Relaxed structures: V8Al

In V8Al, every V atom was replaced by Cr, Nb, Mo or W. Each began in the structure of V8Al, and the atoms and the lattice relaxed within its symmetry.

V8Al (started in Immm), relaxed in PBEsol (GPAW) (doubtful: it relaxed to a cell whose proportions differ from the given one's by over 8%):
{"group": "I4/mmm", "cell": {"a": 8.922, "c": 3.016}, "sites": [["Al", "2a", 0, 0, 0], ["V", "8h", 0.1729, 0.1729, 0.5], ["V", "8i", 0, 0.3353, 0]]}

Cr8Al (started in C2/m), relaxed in PBEsol (GPAW) (doubtful: it relaxed to a cell whose proportions differ from the given one's by over 8%):
{"group": "I4/mmm", "cell": {"a": 8.553, "c": 2.825}, "sites": [["Al", "2a", 0, 0, 0], ["Cr", "8h", 0.1736, 0.1736, 0.5], ["Cr", "8i", 0, 0.3318, 0]]}

Cr8Al (C2/m), relaxed in TM (VASP):
{"group": "C2/m", "cell": {"a": 9.005, "b": 8.552, "c": 2.824, "beta": 108.27}, "sites": [["Al", "2a", 0, 0, 0], ["Cr", "4g", 0, 0.3321, 0], ["Cr", "4i", 0.168, 0.5, 0.6678], ["Cr", "8j", 0.174, 0.174, 0.6739]]}

Nb8Al (started in C2/m), relaxed in PBEsol (GPAW) (doubtful: it relaxed to a cell whose proportions differ from the given one's by over 8%):
{"group": "I4/mmm", "cell": {"a": 9.7, "c": 3.308}, "sites": [["Al", "2a", 0, 0, 0], ["Nb", "8h", 0.166, 0.166, 0.5], ["Nb", "8i", 0, 0.3304, 0]]}

Nb8Al (C2/m), relaxed in TM (VASP):
{"group": "C2/m", "cell": {"a": 10.295, "b": 9.749, "c": 3.335, "beta": 108.82}, "sites": [["Al", "2a", 0, 0, 0], ["Nb", "4g", 0, 0.3303, 0], ["Nb", "4i", 0.1699, 0.5, 0.6699], ["Nb", "8j", 0.1653, 0.1653, 0.6649]]}

Mo8Al (started in C2/m), relaxed in PBEsol (GPAW) (doubtful: it relaxed to a cell whose proportions differ from the given one's by over 8%):
{"group": "I4/mmm", "cell": {"a": 9.362, "c": 3.126}, "sites": [["Al", "2a", 0, 0, 0], ["Mo", "8h", 0.1694, 0.1694, 0.5], ["Mo", "8i", 0, 0.3297, 0]]}

Mo8Al (C2/m), relaxed in TM (VASP):
{"group": "C2/m", "cell": {"a": 9.922, "b": 9.412, "c": 3.142, "beta": 108.43}, "sites": [["Al", "2a", 0, 0, 0], ["Mo", "4g", 0, 0.3296, 0], ["Mo", "4i", 0.1704, 0.5, 0.6705], ["Mo", "8j", 0.1691, 0.1692, 0.669]]}

W8Al (started in Immm), relaxed in PBEsol (GPAW) (doubtful: it relaxed to a cell whose proportions differ from the given one's by over 8%):
{"group": "I4/mmm", "cell": {"a": 9.453, "c": 3.137}, "sites": [["Al", "2a", 0, 0, 0], ["W", "8h", 0.1693, 0.1693, 0.5], ["W", "8i", 0, 0.3299, 0]]}

W8Al (Immm), relaxed in TM (VASP):
{"group": "Immm", "cell": {"a": 3.147, "b": 9.483, "c": 9.484}, "sites": [["Al", "2a", 0, 0, 0], ["W", "4g", 0, 0.3299, 0], ["W", "4i", 0, 0, 0.3299], ["W", "8l", 0, 0.331, 0.331]]}

Cr8Al (C2/m), held on the lattice of V8Al, relaxed in r2SCAN (VASP):
{"group": "C2/m", "cell": {"a": 9.462, "b": 8.959, "c": 3.04, "beta": 108.72}, "sites": [["Al", "2a", 0, 0, 0], ["Cr", "4g", 0, 0.3366, 0], ["Cr", "4i", 0.1634, 0.5, 0.6639], ["Cr", "8j", 0.1789, 0.1788, 0.679]]}

Cr8Al (C2/m), held on the lattice of V8Al, relaxed in PBEsol (GPAW):
{"group": "C2/m", "cell": {"a": 9.418, "b": 8.921, "c": 3.016, "beta": 108.64}, "sites": [["Al", "2a", 0, 0, 0], ["Cr", "4g", 0, 0.3354, 0], ["Cr", "4i", 0.1646, 0.5, 0.6653], ["Cr", "8j", 0.1773, 0.1773, 0.6773]]}
